Relaxed structures: LiHg2Bi

One point defect at a time was put into LiHg2Bi: Li vacancy; Li-on-Hg antisite. The perfect cell has 32 atoms. Its lattice was held, and the atoms relaxed.

LiHg2Bi (Fm-3m), relaxed in PBEsol (VASP):
{"group": "Fm-3m", "cell": {"a": 7.238}, "sites": [["Bi", "4a", 0, 0, 0], ["Hg", "8c", 0.25, 0.25, 0.25], ["Li", "4b", 0, 0, 0.5]]}

A neutral Li vacancy in LiHg2Bi (Fm-3m), 32-atom cell, relaxed in PBEsol (VASP):
{"group": "Fm-3m", "cell": {"a": 14.476}, "sites": [["Bi", "8c", 0.25, 0.25, 0.25], ["Bi", "24e", 0, 0, 0.2506], ["Hg", "32f", 0.124, 0.124, 0.376], ["Hg", "32f", 0.1249, 0.1249, 0.1249], ["Li", "4a", 0, 0, 0], ["Li", "24d", 0, 0.25, 0.25]]}

A neutral Li-on-Hg antisite in LiHg2Bi (Fm-3m), 32-atom cell, relaxed in PBEsol (VASP):
{"group": "F-43m", "cell": {"a": 14.476}, "sites": [["Bi", "16e", 0.1263, 0.1263, 0.1263], ["Bi", "16e", 0.1265, 0.1265, 0.6265], ["Hg", "4a", 0, 0, 0], ["Hg", "4b", 0, 0, 0.5], ["Hg", "4c", 0.25, 0.25, 0.25], ["Hg", "24f", 0, 0, 0.2511], ["Hg", "24g", 0.0042, 0.25, 0.75], ["Li", "4d", 0.25, 0.25, 0.75], ["Li", "16e", 0.1173, 0.3827, 0.6173], ["Li", "16e", 0.1255, 0.1255, 0.3745]]}
